Relaxed structures: MnSi

Biaxial strain was applied to MnSi in the (001) plane. Positive strain is tensile. The atoms and the rest of the lattice relaxed, so that the only stress is the imposed one.

MnSi (P213), -1% biaxial strain in the (001) plane, spin-polarized, relaxed in PBE (GPAW):
{"group": "P2_12_12_1", "cell": {"a": 4.483, "b": 4.483, "c": 4.556}, "sites": [["Mn", "4a", 0.1367, 0.8622, 0.3635], ["Si", "4a", 0.154, 0.6554, 0.845]]}

MnSi (P213), -0.5% biaxial strain in the (001) plane, spin-polarized, relaxed in PBE (GPAW):
{"group": "P2_12_12_1", "cell": {"a": 4.506, "b": 4.506, "c": 4.542}, "sites": [["Mn", "4a", 0.1367, 0.8628, 0.3634], ["Si", "4a", 0.1545, 0.6552, 0.845]]}

MnSi (P213), +0.5% biaxial strain in the (001) plane, spin-polarized, relaxed in PBE (GPAW):
{"group": "P2_12_12_1", "cell": {"a": 4.515, "b": 4.551, "c": 4.551}, "sites": [["Mn", "4a", 0.1366, 0.8635, 0.364], ["Si", "4a", 0.155, 0.6554, 0.8452]]}

MnSi (P213), +1% biaxial strain in the (001) plane, spin-polarized, relaxed in PBE (GPAW):
{"group": "P2_12_12_1", "cell": {"a": 4.502, "b": 4.574, "c": 4.574}, "sites": [["Mn", "4a", 0.1366, 0.8636, 0.3646], ["Si", "4a", 0.155, 0.6558, 0.8454]]}

MnSi (P213), +1% biaxial strain in the (001) plane, other dimensions held, spin-polarized, relaxed in PBE (GPAW):
{"group": "P2_12_12_1", "cell": {"a": 4.528, "b": 4.574, "c": 4.574}, "sites": [["Mn", "4a", 0.1363, 0.8639, 0.3645], ["Si", "4a", 0.1551, 0.6557, 0.845]]}
